Relaxed structures: ZrNbF6

Biaxial strain was applied to ZrNbF6 in the (111) plane. Positive strain is tensile. The atoms and the rest of the lattice relaxed, so that the only stress is the imposed one.

ZrNbF6 (Fm-3m), relaxed in LDA (GPAW):
{"group": "Fm-3m", "cell": {"a": 8.138}, "sites": [["F", "24e", 0, 0, 0.2499], ["Nb", "4b", 0, 0, 0.5], ["Zr", "4a", 0, 0, 0]]}

ZrNbF6 (Fm-3m), relaxed in PW91 (SIESTA):
{"group": "Fm-3m", "cell": {"a": 8.359}, "sites": [["F", "24e", 0, 0, 0.2488], ["Nb", "4b", 0, 0, 0.5], ["Zr", "4a", 0, 0, 0]]}

ZrNbF6 (Fm-3m), -1% biaxial strain in the (111) plane, relaxed in PBE (VASP):
{"group": "R-3m", "cell": {"a": 5.852, "c": 14.744}, "sites": [["F", "18h", 0.0004, 0.5002, 0.7494], ["Nb", "3b", 0, 0, 0.5], ["Zr", "3a", 0, 0, 0]]}

ZrNbF6 (Fm-3m), -1% biaxial strain in the (111) plane, relaxed in PW91 (SIESTA):
{"group": "R-3m", "cell": {"a": 5.851, "c": 14.74}, "sites": [["F", "18h", 0.0009, 0.5004, 0.7493], ["Nb", "3b", 0, 0, 0.5], ["Zr", "3a", 0, 0, 0]]}

ZrNbF6 (Fm-3m), -0.5% biaxial strain in the (111) plane, relaxed in PBE (VASP):
{"group": "R-3m", "cell": {"a": 5.881, "c": 14.614}, "sites": [["F", "18h", 0.0008, 0.5004, 0.7495], ["Nb", "3b", 0, 0, 0.5], ["Zr", "3a", 0, 0, 0]]}

ZrNbF6 (Fm-3m), -0.5% biaxial strain in the (111) plane, relaxed in PW91 (SIESTA):
{"group": "R-3m", "cell": {"a": 5.881, "c": 14.608}, "sites": [["F", "18h", 0.0013, 0.5007, 0.7495], ["Nb", "3b", 0, 0, 0.5], ["Zr", "3a", 0, 0, 0]]}

ZrNbF6 (Fm-3m), +0.5% biaxial strain in the (111) plane, relaxed in PBE (VASP):
{"group": "R-3m", "cell": {"a": 5.94, "c": 14.348}, "sites": [["F", "18h", 0.0015, 0.5007, 0.7499], ["Nb", "3b", 0, 0, 0.5], ["Zr", "3a", 0, 0, 0]]}

ZrNbF6 (Fm-3m), +0.5% biaxial strain in the (111) plane, relaxed in PW91 (SIESTA):
{"group": "R-3m", "cell": {"a": 5.94, "c": 14.338}, "sites": [["F", "18h", 0.0018, 0.5009, 0.7497], ["Nb", "3b", 0, 0, 0.5], ["Zr", "3a", 0, 0, 0]]}

ZrNbF6 (Fm-3m), +1% biaxial strain in the (111) plane, relaxed in PBE (VASP):
{"group": "R-3m", "cell": {"a": 5.97, "c": 14.21}, "sites": [["F", "18h", 0.0019, 0.5009, 0.7501], ["Nb", "3b", 0, 0, 0.5], ["Zr", "3a", 0, 0, 0]]}

ZrNbF6 (Fm-3m), +1% biaxial strain in the (111) plane, relaxed in LDA (GPAW):
{"group": "R-3m", "cell": {"a": 5.811, "c": 13.797}, "sites": [["F", "18h", 0.001, 0.5005, 0.7504], ["Nb", "3b", 0, 0, 0.5], ["Zr", "3a", 0, 0, 0]]}

ZrNbF6 (Fm-3m), +1% biaxial strain in the (111) plane, relaxed in PW91 (SIESTA):
{"group": "R-3m", "cell": {"a": 5.969, "c": 14.196}, "sites": [["F", "18h", 0.0022, 0.5011, 0.75], ["Nb", "3b", 0, 0, 0.5], ["Zr", "3a", 0, 0, 0]]}

ZrNbF6 (Fm-3m), +1% biaxial strain in the (111) plane, other dimensions held, relaxed in PBE (VASP):
{"group": "R-3m", "cell": {"a": 5.97, "c": 14.478}, "sites": [["F", "18h", 0.0018, 0.5009, 0.7498], ["Nb", "3b", 0, 0, 0.5], ["Zr", "3a", 0, 0, 0]]}

ZrNbF6 (Fm-3m), +1% biaxial strain in the (111) plane, other dimensions held, relaxed in PW91 (SIESTA):
{"group": "R-3m", "cell": {"a": 5.969, "c": 14.477}, "sites": [["F", "18h", 0.0021, 0.501, 0.7497], ["Nb", "3b", 0, 0, 0.5], ["Zr", "3a", 0, 0, 0]]}
